Relaxed structures: CoNi2Si6

In CoNi2Si6 at 4.5 GPa, every Co atom was replaced by Ru, Pd, Ir or Pt. Each began in the structure of CoNi2Si6, and the atoms and the lattice relaxed at 4.5 GPa within its symmetry.

RuNi2Si6 (I4/mmm), at 4.5 GPa, relaxed in PBEsol (VASP):
{"group": "I4/mmm", "cell": {"a": 3.797, "c": 16.517}, "sites": [["Ni", "4e", 0, 0, 0.1727], ["Ru", "2b", 0, 0, 0.5], ["Si", "4d", 0, 0.5, 0.25], ["Si", "8g", 0, 0.5, 0.0892]]}

PdNi2Si6 (I4/mmm), at 4.5 GPa, relaxed in PBEsol (VASP):
{"group": "I4/mmm", "cell": {"a": 3.794, "c": 16.984}, "sites": [["Ni", "4e", 0, 0, 0.1716], ["Pd", "2b", 0, 0, 0.5], ["Si", "4d", 0, 0.5, 0.25], ["Si", "8g", 0, 0.5, 0.0923]]}

IrNi2Si6 (I4/mmm), at 4.5 GPa, relaxed in PBEsol (VASP):
{"group": "I4/mmm", "cell": {"a": 3.846, "c": 16.31}, "sites": [["Ir", "2b", 0, 0, 0.5], ["Ni", "4e", 0, 0, 0.1725], ["Si", "4d", 0, 0.5, 0.25], ["Si", "8g", 0, 0.5, 0.09]]}

PtNi2Si6 (I4/mmm), at 4.5 GPa, relaxed in PBEsol (VASP):
{"group": "I4/mmm", "cell": {"a": 3.841, "c": 16.665}, "sites": [["Ni", "4e", 0, 0, 0.1715], ["Pt", "2b", 0, 0, 0.5], ["Si", "4d", 0, 0.5, 0.25], ["Si", "8g", 0, 0.5, 0.0923]]}
